Relaxed structures: ZrCuSn

One point defect at a time was put into ZrCuSn: Zr-on-Sn antisite (6-fold site); Cu-on-Sn antisite (3-fold site); Cu interstitial. The perfect cell has 27 atoms. Its lattice was held, and the atoms relaxed.

ZrCuSn (P31m), relaxed in r2SCAN:
{"group": "P31m", "cell": {"a": 6.553, "c": 4.572}, "sites": [["Cu", "3c", 0, 0.7737, 0.5002], ["Sn", "1a", 0, 0, 0.0003], ["Sn", "2b", "1/3", "2/3", 0.4999], ["Zr", "3c", 0, 0.4846, 0.9998]]}

ZrCuSn (P31m), relaxed in PBEsol:
{"group": "P31m", "cell": {"a": 6.497, "c": 4.531}, "sites": [["Cu", "3c", 0, 0.2268, 0.4998], ["Sn", "1a", 0, 0, 0.9997], ["Sn", "2b", "1/3", "2/3", 0.5002], ["Zr", "3c", 0, 0.5177, 0.0002]]}

A neutral Zr-on-Sn antisite (6-fold site) in ZrCuSn (P31m), 27-atom cell, relaxed in r2SCAN:
{"group": "R3m", "cell": {"a": 11.351, "c": 13.717}, "sites": [["Cu", "9b", 0.0738, 0.1476, 0.1718], ["Cu", "9b", 0.0747, 0.1494, 0.8278], ["Cu", "9b", 0.0767, 0.1535, 0.5002], ["Sn", "3a", 0, 0, 0.337], ["Sn", "3a", 0, 0, 0.6631], ["Sn", "18c", 0.0032, 0.3362, 0.8333], ["Zr", "3a", 0, 0, 0.9996], ["Zr", "9b", 0.1705, 0.3411, 0.0001], ["Zr", "9b", 0.1734, 0.3469, 0.3357], ["Zr", "9b", 0.1772, 0.3544, 0.6646]]}

A neutral Zr-on-Sn antisite (6-fold site) in ZrCuSn (P31m), 27-atom cell, relaxed in PBEsol:
{"group": "R3m", "cell": {"a": 11.254, "c": 13.594}, "sites": [["Cu", "9b", 0.0741, 0.1481, 0.1713], ["Cu", "9b", 0.0749, 0.1498, 0.8279], ["Cu", "9b", 0.0769, 0.1537, 0.5004], ["Sn", "3a", 0, 0, 0.3369], ["Sn", "3a", 0, 0, 0.6632], ["Sn", "18c", 0.0031, 0.3361, 0.8334], ["Zr", "3a", 0, 0, 0.9994], ["Zr", "9b", 0.1717, 0.3434, 0.0002], ["Zr", "9b", 0.1742, 0.3485, 0.3357], ["Zr", "9b", 0.1784, 0.3568, 0.6646]]}

A neutral Cu-on-Sn antisite (3-fold site) in ZrCuSn (P31m), 27-atom cell, relaxed in r2SCAN:
{"group": "R3", "cell": {"a": 11.351, "c": 13.717}, "sites": [["Cu", "3a", 0, 0, 0.5], ["Cu", "9b", 0.0646, 0.8228, 0.4989], ["Cu", "9b", 0.0686, 0.8135, 0.8316], ["Cu", "9b", 0.0733, 0.5864, 0.8364], ["Sn", "3a", 0, 0, 0.1714], ["Sn", "3a", 0, 0, 0.8289], ["Sn", "9b", 0.0018, 0.6676, 0.6666], ["Sn", "9b", 0.0024, 0.3283, 0.8331], ["Zr", "9b", 0.1682, 0.0086, 0.0006], ["Zr", "9b", 0.1687, 0.0117, 0.6563], ["Zr", "9b", 0.1703, 0.0144, 0.343]]}

A neutral Cu-on-Sn antisite (3-fold site) in ZrCuSn (P31m), 27-atom cell, relaxed in PBEsol:
{"group": "R3", "cell": {"a": 11.254, "c": 13.594}, "sites": [["Cu", "3a", 0, 0, 0.5], ["Cu", "9b", 0.0658, 0.8234, 0.4992], ["Cu", "9b", 0.0676, 0.8132, 0.8317], ["Cu", "9b", 0.0734, 0.5861, 0.8362], ["Sn", "3a", 0, 0, 0.1717], ["Sn", "3a", 0, 0, 0.8286], ["Sn", "9b", 0.0017, 0.6673, 0.6666], ["Sn", "9b", 0.0035, 0.3281, 0.833], ["Zr", "9b", 0.1689, 0.0104, 0.0005], ["Zr", "9b", 0.1698, 0.0136, 0.656], ["Zr", "9b", 0.171, 0.0155, 0.3433]]}

A neutral Cu interstitial in ZrCuSn (P31m), 27-atom cell, relaxed in r2SCAN:
28
Lattice="6.5533 0 4.5724 -3.2767 5.6754 4.5724 -3.2767 -5.6754 4.5724" pbc="T T T"
Cu -1.447 -0.098 2.24
Sn 0.313 -0.098 4.264
Zr 3.247 -0.098 4.439
Zr -1.492 -2.677 4.463
Zr -1.492 2.481 4.463
Cu -1.335 -0.098 6.107
Cu -2.598 -4.382 6.598
Cu -2.598 4.187 6.598
Sn 3.301 -2.004 6.71
Cu 0.707 -1.38 6.743
Cu 0.707 1.184 6.743
Sn 3.301 1.809 6.71
Sn -0.006 -3.856 6.769
Sn -3.249 -1.852 6.821
Sn -3.249 1.657 6.821
Sn -0.006 3.661 6.769
Cu -1.801 -0.098 8.316
Zr 3.292 -0.098 8.915
Sn 2.869 5.578 8.967
Zr 1.761 -2.945 9.059
Zr -1.52 -2.767 9.068
Zr -1.52 2.572 9.068
Zr 1.761 2.75 9.059
Zr -4.132 -0.098 9.227
Sn 0.484 -0.098 9.167
Cu -1.561 -0.098 10.879
Cu 0.704 -1.394 11.531
Cu 0.704 1.199 11.531

A neutral Cu interstitial in ZrCuSn (P31m), 27-atom cell, relaxed in PBEsol:
28
Lattice="6.4974 0 4.5312 -3.2487 5.6269 4.5312 -3.2487 -5.6269 4.5312" pbc="T T T"
Cu -1.437 -0.097 2.221
Sn 0.321 -0.097 4.218
Zr -1.468 -2.637 4.42
Zr 3.208 -0.097 4.396
Zr -1.468 2.443 4.42
Cu -1.32 -0.097 6.05
Cu -2.584 -4.336 6.525
Cu -2.584 4.142 6.525
Sn 3.274 -1.985 6.645
Sn 3.274 1.791 6.645
Sn -0.008 -3.821 6.71
Cu 0.71 -1.368 6.686
Cu 0.71 1.174 6.685
Sn -0.008 3.627 6.71
Sn -3.225 -1.829 6.759
Sn -3.225 1.636 6.759
Cu -1.792 -0.097 8.254
Zr 3.262 -0.097 8.831
Sn 2.824 5.53 8.88
Zr 1.759 -2.924 8.978
Zr -1.502 -2.734 8.987
Zr -1.502 2.541 8.987
Zr 1.759 2.731 8.978
Zr -4.117 -0.097 9.148
Sn 0.487 -0.097 9.09
Cu -1.547 -0.097 10.794
Cu 0.692 -1.387 11.434
Cu 0.692 1.193 11.434
